Relaxed structures: ZrTiO4

Shear strain was applied to ZrTiO4 between [010] and [001]. The strain is the decrease of the right angle between them, in hundredths of a radian. Indices refer to the conventional cell of the ordered crystal (P21). Only the atoms relaxed in the strained cells.

ZrTiO4 (P21), relaxed in r2SCAN (VASP):
{"group": "P2_1", "cell": {"a": 4.876, "b": 4.977, "c": 5.13, "beta": 90.07}, "sites": [["O", "2a", 0.0439, 0.8808, 0.1246], ["O", "2a", 0.0999, 0.3638, 0.3676], ["O", "2a", 0.4466, 0.0125, 0.7793], ["O", "2a", 0.4707, 0.5093, 0.7447], ["Ti", "2a", 0.2763, 0.2671, 0.0285], ["Zr", "2a", 0.2634, 0.7545, 0.4672]]}

ZrTiO4 (P21), relaxed in PBEsol (VASP):
{"group": "P2_1", "cell": {"a": 4.853, "b": 4.95, "c": 5.106, "beta": 90.08}, "sites": [["O", "2a", 0.0463, 0.88, 0.1234], ["O", "2a", 0.1017, 0.3622, 0.3688], ["O", "2a", 0.4453, 0.0123, 0.7776], ["O", "2a", 0.4679, 0.5091, 0.7472], ["Ti", "2a", 0.2767, 0.2685, 0.0289], ["Zr", "2a", 0.2643, 0.756, 0.4659]]}

ZrTiO4 (P21), +1.12% shear strain between [010] and [001], relaxed in r2SCAN (VASP):
12
Lattice="0 0.0062 -4.8759 -4.9768 -0.0279 0 0.0287 5.1302 0.0006" pbc="T T T"
O -0.587 0.64 -4.663
O -3.157 1.873 -4.388
Zr -1.21 2.395 -3.594
Ti -3.648 0.13 -3.529
O -4.895 3.976 -2.698
O -2.424 3.812 -2.579
O -4.921 1.288 -2.294
O -2.417 1.123 -2.178
Zr -3.694 2.714 -1.287
Ti -1.131 4.978 -1.346
O -0.657 3.241 -0.484
O -3.057 4.471 -0.213

ZrTiO4 (P21), +1.12% shear strain between [010] and [001], relaxed in PBEsol (VASP):
12
Lattice="0 0.0065 -4.8531 -4.9496 -0.0277 0 0.0286 5.1056 0.0002" pbc="T T T"
O -0.589 0.631 -4.629
O -3.148 1.871 -4.358
Zr -1.196 2.377 -3.573
Ti -3.621 0.132 -3.511
O -4.869 3.948 -2.693
O -2.411 3.806 -2.58
O -4.896 1.268 -2.269
O -2.405 1.126 -2.162
Zr -3.666 2.708 -1.285
Ti -1.117 4.953 -1.343
O -0.661 3.219 -0.491
O -3.045 4.456 -0.225

ZrTiO4 (P21), +2.25% shear strain between [010] and [001], relaxed in r2SCAN (VASP):
12
Lattice="0.0001 0.0062 -4.8759 -4.9768 -0.056 0 0.0577 5.1302 0.0006" pbc="T T T"
O -0.581 0.634 -4.663
O -3.148 1.854 -4.387
Zr -1.198 2.388 -3.598
Ti -3.649 0.109 -3.529
O -4.876 3.951 -2.697
O -2.405 3.799 -2.576
O -4.912 1.264 -2.293
O -2.409 1.11 -2.179
Zr -3.677 2.692 -1.29
Ti -1.102 4.971 -1.345
O -0.635 3.237 -0.482
O -3.031 4.45 -0.213

ZrTiO4 (P21), +2.25% shear strain between [010] and [001], relaxed in PBEsol (VASP):
12
Lattice="0.0001 0.0065 -4.8531 -4.9496 -0.0557 0 0.0574 5.1056 0.0002" pbc="T T T"
O -0.582 0.625 -4.63
O -3.139 1.852 -4.356
Zr -1.184 2.37 -3.576
Ti -3.622 0.111 -3.511
O -4.85 3.922 -2.693
O -2.392 3.793 -2.576
O -4.887 1.243 -2.267
O -2.396 1.113 -2.164
Zr -3.65 2.686 -1.288
Ti -1.088 4.947 -1.342
O -0.64 3.216 -0.489
O -3.02 4.435 -0.224

ZrTiO4 (P21), +3.38% shear strain between [010] and [001], relaxed in r2SCAN (VASP):
12
Lattice="0.0001 0.0062 -4.8759 -4.9768 -0.0841 0 0.0867 5.1302 0.0006" pbc="T T T"
O -0.574 0.629 -4.665
O -3.138 1.834 -4.386
Zr -1.188 2.381 -3.601
Ti -3.649 0.088 -3.53
O -4.858 3.927 -2.696
O -2.387 3.786 -2.574
O -4.903 1.24 -2.293
O -2.4 1.096 -2.18
Zr -3.662 2.67 -1.293
Ti -1.074 4.964 -1.344
O -0.613 3.233 -0.479
O -3.004 4.429 -0.212

ZrTiO4 (P21), +3.38% shear strain between [010] and [001], relaxed in PBEsol (VASP):
12
Lattice="0.0001 0.0065 -4.8531 -4.9496 -0.0837 0 0.0863 5.1056 0.0002" pbc="T T T"
O -0.575 0.62 -4.631
O -3.13 1.833 -4.356
Zr -1.173 2.364 -3.579
Ti -3.623 0.091 -3.512
O -4.831 3.897 -2.693
O -2.373 3.78 -2.573
O -4.878 1.219 -2.266
O -2.388 1.099 -2.166
Zr -3.635 2.665 -1.29
Ti -1.06 4.94 -1.342
O -0.618 3.212 -0.486
O -2.994 4.414 -0.224
